Relaxed structures: BaSrO2

In BaSrO2, one O atom in 18 was replaced by N, P or Cl. All runs used one cell of 36 atoms, in which the atoms and the lattice relaxed.

BaSrO2 (P-6m2), relaxed in r2SCAN (VASP):
{"group": "P-6m2", "cell": {"a": 3.667, "c": 6.433}, "sites": [["Ba", "1b", 0, 0, 0.5], ["O", "2h", "1/3", "2/3", 0.2383], ["Sr", "1e", "2/3", "1/3", 0]]}

BaSrO2 (P-6m2), relaxed in PBEsol (Quantum ESPRESSO):
{"group": "P-6m2", "cell": {"a": 3.641, "c": 6.378}, "sites": [["Ba", "1b", 0, 0, 0.5], ["O", "2h", "1/3", "2/3", 0.2372], ["Sr", "1e", "2/3", "1/3", 0]]}

N substituting for O in BaSrO2 (P-6m2), 1 in 18, spin-polarized, relaxed in r2SCAN (VASP):
{"group": "R3m", "cell": {"a": 11.053, "c": 19.264}, "sites": [["Ba", "9b", 0.1072, 0.5536, 0.5559], ["Ba", "9b", 0.1108, 0.2217, 0.2219], ["Ba", "9b", 0.111, 0.5555, 0.2227], ["N", "3a", 0, 0, 0.7983], ["O", "3a", 0, 0, 0.1336], ["O", "3a", 0, 0, 0.3099], ["O", "3a", 0, 0, 0.4697], ["O", "3a", 0, 0, 0.6465], ["O", "3a", 0, 0, 0.9732], ["O", "18c", 0.0006, 0.3334, 0.976], ["O", "18c", 0.0032, 0.3338, 0.1353], ["Sr", "9b", 0.2193, 0.4385, 0.3885], ["Sr", "9b", 0.2219, 0.4439, 0.722], ["Sr", "9b", 0.2221, 0.1111, 0.3894]]}

N substituting for O in BaSrO2 (P-6m2), 1 in 18, spin-polarized, relaxed in PBEsol (Quantum ESPRESSO):
{"group": "R3m", "cell": {"a": 10.975, "c": 19.087}, "sites": [["Ba", "9b", 0.1079, 0.5539, 0.5554], ["Ba", "9b", 0.1108, 0.5554, 0.2227], ["Ba", "9b", 0.1108, 0.2216, 0.222], ["N", "3a", 0, 0, 0.7974], ["O", "3a", 0, 0, 0.1333], ["O", "3a", 0, 0, 0.3105], ["O", "3a", 0, 0, 0.4698], ["O", "3a", 0, 0, 0.6479], ["O", "3a", 0, 0, 0.9737], ["O", "18c", 0.0001, 0.3339, 0.643], ["O", "18c", 0.0033, 0.334, 0.1349], ["Sr", "9b", 0.2192, 0.4384, 0.3887], ["Sr", "9b", 0.2219, 0.4438, 0.7219], ["Sr", "9b", 0.2222, 0.4444, 0.056]]}

P substituting for O in BaSrO2 (P-6m2), 1 in 18, spin-polarized, relaxed in r2SCAN (VASP):
{"group": "R3m", "cell": {"a": 11.189, "c": 19.433}, "sites": [["Ba", "9b", 0.0973, 0.5486, 0.5622], ["Ba", "9b", 0.1101, 0.5551, 0.2219], ["Ba", "9b", 0.1102, 0.2203, 0.2197], ["O", "3a", 0, 0, 0.1341], ["O", "3a", 0, 0, 0.3103], ["O", "3a", 0, 0, 0.4698], ["O", "3a", 0, 0, 0.6434], ["O", "3a", 0, 0, 0.9746], ["O", "18c", 0.0016, 0.3338, 0.976], ["O", "18c", 0.0108, 0.3351, 0.1354], ["P", "3a", 0, 0, 0.794], ["Sr", "9b", 0.2095, 0.419, 0.3834], ["Sr", "9b", 0.2204, 0.4409, 0.7237], ["Sr", "9b", 0.2209, 0.1105, 0.3909]]}

P substituting for O in BaSrO2 (P-6m2), 1 in 18, spin-polarized, relaxed in PBEsol (Quantum ESPRESSO):
{"group": "R3m", "cell": {"a": 11.107, "c": 19.239}, "sites": [["Ba", "9b", 0.0985, 0.5492, 0.5612], ["Ba", "9b", 0.1101, 0.2201, 0.22], ["Ba", "9b", 0.1101, 0.5551, 0.2223], ["O", "3a", 0, 0, 0.1336], ["O", "3a", 0, 0, 0.311], ["O", "3a", 0, 0, 0.4702], ["O", "3a", 0, 0, 0.6457], ["O", "3a", 0, 0, 0.9746], ["O", "18c", 0.0015, 0.3337, 0.9762], ["O", "18c", 0.0107, 0.3355, 0.1351], ["P", "3a", 0, 0, 0.792], ["Sr", "9b", 0.2089, 0.4179, 0.3837], ["Sr", "9b", 0.2203, 0.4407, 0.7235], ["Sr", "9b", 0.2212, 0.1106, 0.3909]]}

Cl substituting for O in BaSrO2 (P-6m2), 1 in 18, relaxed in r2SCAN (VASP):
{"group": "R3m", "cell": {"a": 11.1, "c": 19.539}, "sites": [["Ba", "9b", 0.0966, 0.5483, 0.5648], ["Ba", "9b", 0.1095, 0.5548, 0.2207], ["Ba", "9b", 0.1102, 0.2205, 0.2194], ["Cl", "3a", 0, 0, 0.7998], ["O", "3a", 0, 0, 0.1336], ["O", "3a", 0, 0, 0.3094], ["O", "3a", 0, 0, 0.4686], ["O", "3a", 0, 0, 0.6435], ["O", "3a", 0, 0, 0.9745], ["O", "18c", 0.0001, 0.33, 0.31], ["O", "18c", 0.0021, 0.334, 0.1346], ["Sr", "9b", 0.2136, 0.4272, 0.3813], ["Sr", "9b", 0.2198, 0.1099, 0.3907], ["Sr", "9b", 0.2208, 0.4417, 0.724]]}

Cl substituting for O in BaSrO2 (P-6m2), 1 in 18, relaxed in PBEsol (Quantum ESPRESSO):
{"group": "R3m", "cell": {"a": 11.016, "c": 19.367}, "sites": [["Ba", "9b", 0.0973, 0.5486, 0.8977], ["Ba", "9b", 0.1096, 0.5548, 0.5542], ["Ba", "9b", 0.1102, 0.2204, 0.553], ["Cl", "3a", 0, 0, 0.1326], ["O", "3a", 0, 0, 0.3077], ["O", "3a", 0, 0, 0.4662], ["O", "3a", 0, 0, 0.6431], ["O", "3a", 0, 0, 0.8016], ["O", "3a", 0, 0, 0.9771], ["O", "18c", 0.0005, 0.3301, 0.6437], ["O", "18c", 0.0018, 0.3338, 0.4676], ["Sr", "9b", 0.2135, 0.4271, 0.7148], ["Sr", "9b", 0.2198, 0.1099, 0.724], ["Sr", "9b", 0.2208, 0.4416, 0.0575]]}
